Crystal record: YTiCu6 (Pmm2)

YTiCu6 was derived from YTiAu6 (Pmm2) by replacing Au by Cu.

Method
Structure relaxed by r2SCAN in our DFT code. Also run on that structure: the hybrid HSE06 (our DFT code). Relaxed separately: PBEsol (our DFT code) and the machine-learned potential SevenNet-l3i5.

Computing times, on virtual CPUs of a shared AMD EPYC server
Method | k-points | One run
r2SCAN (our DFT code) | 8×6×8 | 2.2 min on 1 CPU
r2SCAN (GPAW) | 8×6×8 | not given
PBEsol (our DFT code) | 8×6×8 | 78 s on 1 CPU
r2SCAN+SOC (our DFT code) | 8×6×8 | 3.5 min on 2 CPUs
mBEEF (VASP) | 8×6×8 | not given
HSE06 (our DFT code) | 7×5×7 | 3.3 min on 6 CPUs
SevenNet-l3i5 | n/a | under 1 s on 1 CPU
One run is the wall time to compute the 8-atom cell from scratch, at fixed geometry with those k-points, plus any analysis of its bands, orbitals and charges, which differs between methods.

HSE06 tends to make a metal's bands too wide and its moments too large, so a GGA is often nearer to measurement. The density of states is a broadened average over interpolated bands, and can be 20% or more from the value at the Fermi level itself.

Structure
The crystal is orthorhombic (Pmm2). Its primitive cell in fractional coordinates:
a, b, c = 4.293, 5.832, 4.584 Å; α, β, γ = 90°, 90°, 90°
Ti 0.5 0.5 0.3109
Y 0 0 0.9985
Cu 0 0.5 0.9856
Cu 0.5 0 0.4235
Cu 0 0.2866 0.4948
Cu 0 0.7134 0.4948
Cu 0.5 0.2911 0.8098
Cu 0.5 0.7089 0.8098

Properties
Property | Method and value
Formation energy (eV/atom) | r2SCAN gives −0.113, PBEsol gives −0.116, SevenNet-l3i5 gives −0.136
Volume per atom (Å³) | r2SCAN gives 14.35, PBEsol gives 14.04, SevenNet-l3i5 gives 14.70
Bulk modulus (GPa) | PBEsol gives 118, SevenNet-l3i5 gives 101
Density of states at E_F (states/eV per atom) | r2SCAN gives 0.60, HSE06 gives 0.44, PBEsol gives 0.63
Shear modulus (GPa) | PBEsol gives 39, SevenNet-l3i5 gives 26
Debye temperature from elasticity (K) | PBEsol gives 314, SevenNet-l3i5 gives 256
Highest phonon at Γ (cm⁻¹) | PBEsol gives 277, SevenNet-l3i5 gives 253

It has no band gap in r2SCAN. It has none in HSE06 either.

Stability
At 0 K, PBEsol finds no imaginary vibration at the zone centre, though SevenNet-l3i5 finds it unstable, with imaginary vibration in a supercell of 64 atoms (down to 39i cm⁻¹).